Relaxed structures: InAl3N3P

One point defect at a time was put into InAl3N3P: P-on-N antisite (site 3 of 3); Al vacancy (site 1 of 3); P vacancy. The perfect cell has 32 atoms. Its lattice was held, and the atoms relaxed.

InAl3N3P (Pm), relaxed in r2SCAN+D3(BJ):
{"group": "Pm", "cell": {"a": 5.564, "b": 3.355, "c": 5.819, "beta": 90.05}, "sites": [["Al", "1a", 0.0262, 0, 0.3638], ["Al", "1b", 0.0279, 0.5, 0.8051], ["Al", "1b", 0.4356, 0.5, 0.1651], ["In", "1a", 0.5265, 0, 0.6674], ["N", "1a", 0.36, 0, 0.32], ["N", "1a", 0.9249, 0, 0.6695], ["N", "1b", 0.3639, 0.5, 0.845], ["P", "1b", 0.855, 0.5, 0.1641]]}

A neutral P-on-N antisite (site 3 of 3) in InAl3N3P (Pm), 32-atom cell, relaxed in r2SCAN:
32
Lattice="-5.5803 0 5.8428 5.5803 0 5.8423 5.5803 6.7349 -0.0003" pbc="T T T"
N 2.052 1.789 0.966
N -0.311 0 1.87
In 2.958 3.446 2.003
Al 0.122 0 3.683
Al 5.738 3.335 3.724
Al 0.158 3.399 3.724
P -3.487 0 3.922
N 1.986 0 3.941
N 2.005 3.302 3.97
P -0.738 1.702 4.892
Al 2.373 1.655 4.855
P 4.701 1.722 4.929
P 4.843 5.033 4.891
Al 7.953 5.08 4.855
Al -3.03 1.964 5.014
Al 2.551 4.771 5.014
N 2.007 1.693 6.71
N 7.587 5.041 6.71
N 2.052 4.946 6.809
Al 0.147 1.667 7.005
Al 5.77 1.722 6.978
Al 0.19 5.013 6.978
Al 5.727 5.068 7.005
In 3.069 0 7.515
In -2.733 0 7.712
N -0.548 0 7.734
In 2.958 3.289 7.846
N -0.414 3.357 7.792
N 5.166 3.378 7.792
Al -0.149 0 9.54
N 2.005 3.433 9.812
P 4.701 5.013 10.772

A neutral P-on-N antisite (site 3 of 3) in InAl3N3P (Pm), 32-atom cell, relaxed in PBEsol:
32
Lattice="-5.5736 0 5.8388 5.583 0 5.8472 5.5783 6.727 0.0042" pbc="T T T"
N 2.06 1.787 0.972
N -0.312 0 1.863
In 2.964 3.444 2.004
Al 0.119 0 3.679
Al 5.739 3.327 3.727
Al 0.16 3.4 3.723
P -3.472 0 3.913
N 1.988 0 3.933
N 2.011 3.299 3.963
P -0.733 1.7 4.897
Al 2.361 1.651 4.853
P 4.69 1.725 4.943
P 4.845 5.027 4.902
Al 7.939 5.076 4.857
Al -3.025 1.964 5.012
Al 2.554 4.763 5.016
N 2.017 1.692 6.715
N 7.595 5.035 6.719
N 2.065 4.94 6.815
Al 0.156 1.662 7.013
Al 5.777 1.722 6.984
Al 0.199 5.005 6.979
Al 5.734 5.065 7.017
In 3.081 0 7.509
In -2.722 0 7.71
N -0.545 0 7.736
In 2.969 3.283 7.848
N -0.412 3.351 7.79
N 5.166 3.376 7.794
Al -0.143 0 9.55
N 2.016 3.428 9.806
P 4.695 5.002 10.786

A neutral P-on-N antisite (site 3 of 3) in InAl3N3P (Pm), 32-atom cell, relaxed in r2SCAN+D3(BJ):
32
Lattice="-5.5609 0 5.8164 5.5664 0 5.8212 5.5636 6.7094 0.0024" pbc="T T T"
N 2.049 1.784 0.963
N -0.308 0 1.862
In 2.953 3.435 1.997
Al 0.123 0 3.67
Al 5.722 3.322 3.712
Al 0.159 3.388 3.71
P -3.472 0 3.901
N 1.98 0 3.927
N 1.999 3.291 3.955
Al 2.364 1.649 4.835
Al 7.928 5.061 4.838
P -0.736 1.696 4.873
P 4.684 1.717 4.914
P 4.828 5.014 4.875
Al -3.018 1.956 4.991
Al 2.546 4.754 4.993
N 2.005 1.687 6.684
N 7.568 5.023 6.687
N 2.052 4.925 6.782
Al 0.196 4.994 6.949
Al 0.152 1.66 6.977
Al 5.76 1.715 6.951
Al 5.715 5.05 6.98
In 3.069 0 7.479
In -2.722 0 7.679
N -0.544 0 7.7
N -0.41 3.344 7.759
In 2.955 3.274 7.816
N 5.154 3.366 7.761
Al -0.144 0 9.503
N 2.002 3.419 9.774
P 4.687 4.992 10.733

A neutral Al vacancy (site 1 of 3) in InAl3N3P (Pm), 32-atom cell, spin-polarized, relaxed in r2SCAN:
31
Lattice="-5.5803 0 5.8428 5.5803 0 5.8423 5.5803 6.7349 -0.0003" pbc="T T T"
N 1.993 1.664 0.873
In 2.921 3.313 1.923
N 5.146 6.657 1.935
Al 0.179 3.37 3.637
Al 5.721 3.444 3.686
Al 5.721 6.658 3.686
N 1.985 0.005 3.937
N 2.021 3.382 3.963
N 2.021 6.72 3.963
Al 7.916 5.051 4.799
P -0.832 1.611 4.919
Al -3.193 1.697 4.868
Al 2.388 1.67 4.868
P 4.748 1.756 4.919
Al 2.528 5.051 4.881
P 4.919 5.051 5.225
N 7.999 5.051 6.648
N 1.993 1.704 6.716
N 2.026 5.051 6.716
Al 5.72 1.594 7.022
Al 0.14 1.773 7.022
Al 0.158 5.051 6.961
In 2.969 3.373 7.739
In 2.969 6.729 7.739
In 2.921 0.055 7.766
N -0.435 3.445 7.778
N -0.563 0.359 7.91
N 5.017 3.009 7.91
Al 5.759 6.732 9.48
N 1.985 3.362 9.779
P 4.734 5.051 10.704

A neutral Al vacancy (site 1 of 3) in InAl3N3P (Pm), 32-atom cell, spin-polarized, relaxed in PBEsol:
31
Lattice="-5.5736 0 5.8388 5.583 0 5.8472 5.5783 6.727 0.0042" pbc="T T T"
N 2.001 1.648 0.879
In 2.924 3.346 1.869
N 5.135 6.647 1.993
Al 0.261 3.463 3.52
Al 5.683 3.386 3.769
Al 5.683 6.705 3.769
N 2.082 3.39 3.948
N 2.082 6.701 3.948
N 1.969 0.012 3.955
P 4.761 1.525 4.897
Al -3.189 1.688 4.861
Al 2.389 1.676 4.865
P -0.817 1.838 4.893
Al 2.555 5.045 4.907
Al 7.883 5.045 4.86
P 4.945 5.045 5.295
N 2.006 1.715 6.722
N 2.029 5.045 6.741
N 7.879 5.045 6.687
Al 5.725 1.557 7.02
Al 0.147 1.806 7.015
Al 0.164 5.045 7.01
In 2.929 0.017 7.712
In -2.635 0 7.775
N -0.564 0.329 7.829
N 5.015 3.035 7.833
N -0.438 3.444 7.832
In 2.944 3.364 7.78
Al 5.844 6.628 9.367
N 1.974 3.351 9.798
P 4.743 5.045 10.706

A neutral Al vacancy (site 1 of 3) in InAl3N3P (Pm), 32-atom cell, spin-polarized, relaxed in r2SCAN+D3(BJ):
31
Lattice="-5.5609 0 5.8164 5.5664 0 5.8212 5.5636 6.7094 0.0024" pbc="T T T"
N 1.99 1.653 0.871
In 2.915 3.299 1.914
N 5.126 6.633 1.935
Al 0.189 3.374 3.614
Al 5.696 3.427 3.684
Al 5.696 6.638 3.684
N 1.976 0.008 3.919
N 2.026 3.375 3.948
N 2.026 6.69 3.948
Al -3.183 1.69 4.844
Al 2.381 1.665 4.847
Al 7.871 5.032 4.784
P -0.828 1.636 4.895
P 4.735 1.719 4.897
Al 2.538 5.032 4.865
P 4.921 5.032 5.228
N 7.964 5.032 6.628
N 1.992 1.701 6.69
N 2.021 5.032 6.69
Al 0.16 5.032 6.936
Al 5.708 1.587 6.995
Al 0.144 1.768 6.992
In 2.918 0.056 7.732
In 2.967 3.364 7.712
In 2.967 6.7 7.712
N -0.435 3.431 7.751
N -0.548 0.338 7.862
N 5.016 3.017 7.864
Al 5.756 6.69 9.435
N 1.979 3.346 9.737
P 4.71 5.032 10.668

A neutral P vacancy in InAl3N3P (Pm), 32-atom cell, relaxed in r2SCAN:
31
Lattice="-5.5803 0 5.8428 5.5803 0 5.8423 5.5803 6.7349 -0.0003" pbc="T T T"
N 2.033 1.688 0.904
In 2.943 3.376 1.942
N 5.171 6.732 1.952
Al 0.122 3.279 3.689
Al 5.754 3.67 3.762
Al 5.754 6.432 3.762
N -3.583 0.001 3.98
N 1.997 3.367 3.98
N 7.639 6.729 3.994
P -0.782 1.5 4.857
Al -3.135 1.689 4.886
Al 2.445 1.678 4.886
P 4.799 1.867 4.857
Al 2.06 5.051 4.871
Al 8.052 5.051 4.874
N 2.033 1.679 6.746
N 2.057 5.051 6.735
N 7.606 5.051 6.717
Al 5.748 5.051 6.936
Al 0.16 1.695 6.987
Al 5.74 1.673 6.987
Al 0.162 5.051 7.05
N 5.163 3.383 7.738
N 5.163 6.72 7.738
In -2.651 0.01 7.784
N -0.409 3.37 7.795
In 2.93 3.358 7.784
In 8.523 6.726 7.785
Al 0.122 0.089 9.532
N 2.058 3.374 9.837
P 4.864 5.051 10.724

A neutral P vacancy in InAl3N3P (Pm), 32-atom cell, relaxed in PBEsol:
31
Lattice="-5.5736 0 5.8388 5.583 0 5.8472 5.5783 6.727 0.0042" pbc="T T T"
N 2.036 1.686 0.912
In 2.945 3.374 1.939
N 5.163 6.715 1.966
Al 0.132 3.284 3.682
Al 5.738 3.662 3.783
Al 5.738 6.428 3.783
N -3.565 0.001 3.968
N 2.014 3.362 3.972
N 7.631 6.716 3.995
P -0.782 1.516 4.864
Al -3.142 1.692 4.882
Al 2.437 1.672 4.886
P 4.797 1.847 4.868
Al 2.129 5.045 4.867
Al 8.062 5.045 4.877
N 2.075 5.045 6.738
N 7.607 5.045 6.722
N 2.04 1.677 6.755
Al 5.743 5.045 6.933
Al 0.162 1.7 6.997
Al 5.74 1.663 7.002
Al 0.173 5.045 7.04
N 5.157 3.381 7.732
N 5.157 6.71 7.732
In -2.645 0.011 7.789
N -0.411 3.375 7.805
In 2.934 3.352 7.793
In 8.528 6.716 7.786
Al 0.137 0.079 9.525
N 2.058 3.375 9.834
P 4.865 5.045 10.729

A neutral P vacancy in InAl3N3P (Pm), 32-atom cell, relaxed in r2SCAN+D3(BJ):
31
Lattice="-5.5609 0 5.8164 5.5664 0 5.8212 5.5636 6.7094 0.0024" pbc="T T T"
N 2.027 1.683 0.903
In 2.938 3.365 1.935
N 5.156 6.708 1.948
Al 0.124 3.268 3.673
Al 5.735 3.662 3.755
Al 5.735 6.403 3.755
N -3.568 0.001 3.96
N 1.996 3.354 3.962
N 7.617 6.702 3.981
P -0.78 1.495 4.838
P 4.784 1.859 4.84
Al -3.126 1.684 4.864
Al 2.438 1.671 4.867
Al 2.064 5.032 4.851
Al 8.033 5.032 4.858
N 2.03 1.672 6.721
N 2.059 5.032 6.709
N 7.587 5.032 6.694
Al 5.728 5.032 6.891
Al 0.161 1.688 6.959
Al 5.725 1.667 6.962
Al 0.168 5.032 7.026
N 5.149 3.372 7.706
N 5.149 6.692 7.706
In -2.636 0.011 7.753
In 2.927 3.343 7.755
N -0.405 3.356 7.765
In 8.505 6.699 7.756
Al 0.127 0.086 9.492
N 2.056 3.362 9.797
P 4.854 5.032 10.687
